Orthorhombic InGaSe2 from first principles

The starting structure is that of GaSe (P-6m2), with 1/2 of the Ga replaced by In in one ordered arrangement.

VASP relaxed the cell in HSE06+D3, with PBE PAW potentials (Ga_d, Se, In_d), a 450 eV cutoff, Gaussian smearing of 0.02 eV, 25% exact exchange screened at 0.2 1/Å, Pulay mixing, and energies, forces and stresses corrected to twice the k-points along each axis by r2SCAN's change. A copy was also relaxed with r2SCAN+D3(BJ) (our DFT code).

Computing times, on virtual CPUs of a shared AMD EPYC server
Method | k-points | One run
HSE06+D3 (VASP) | 4×1×3 | not given
r2SCAN+D3(BJ) (our DFT code) | 7×2×4 | 3.1 min on 2 CPUs
r2SCAN (our DFT code) | 7×2×4 | 3.1 min on 8 CPUs
HISS (our DFT code) | 4×1×3 | 2.1 min on 2 CPUs
One run is the wall time to compute the 16-atom cell from scratch, at fixed geometry with those k-points, plus any analysis of its bands, orbitals and charges, which differs between methods. Semilocal runs correct the energies, forces and stresses of HSE06+D3 (VASP) and HISS (our DFT code) for a coarse k-mesh, and a single run's time leaves them out.

HSE06+D3 (VASP): In tests on layered crystals, this functional mostly had a layer's own lattice within 1%, but put the layers 2 to 3% too far apart. The HSE06+D3 k-mesh is coarse, which can put its gap about 0.05 eV off.

The crystal is orthorhombic (Pmm2). Its primitive cell in POSCAR format:
InGaSe2
1.0
-3.8895 0 0
0 16.8045 0
0 0 -6.7801
Ga Se In
4 8 4
Direct
0.5 0.0744 0.515
0.5 0.9256 0.515
0 0.4256 0.3349
0 0.5744 0.3349
0.5 0.8444 0.8191
0.5 0.1556 0.8191
0.5 0.6427 0.1793
0.5 0.3573 0.1793
0 0.8584 0.3576
0 0.1416 0.3576
0 0.6548 0.6394
0 0.3452 0.6394
0 0.0815 0.9996
0 0.9185 0.9996
0.5 0.4186 0.8217
0.5 0.5814 0.8217

At 0 K, rVV10 in our DFT code finds no imaginary vibration at the zone centre.

Method | Band gap (eV) | Formation energy (eV/atom) | Volume per atom (Å³)
HSE06+D3 | 1.49 | n/a | 27.70
r2SCAN+D3(BJ) | 1.06 | −0.650 | 27.20

In HSE06+D3 the gap is direct; the valence edge is mainly Se p. vdW-DF2 typically makes a semiconductor's gap 1.0 eV too narrow. VdW-DF2 in the program VASP disagrees on the band gap, giving 0.00 eV. rVV10 in our DFT code disagrees on the band gap, giving 0.04 eV.

A sample of this composition has been made, with a cell that fits I4/mcm (quoted by Mobarak et al., 1997).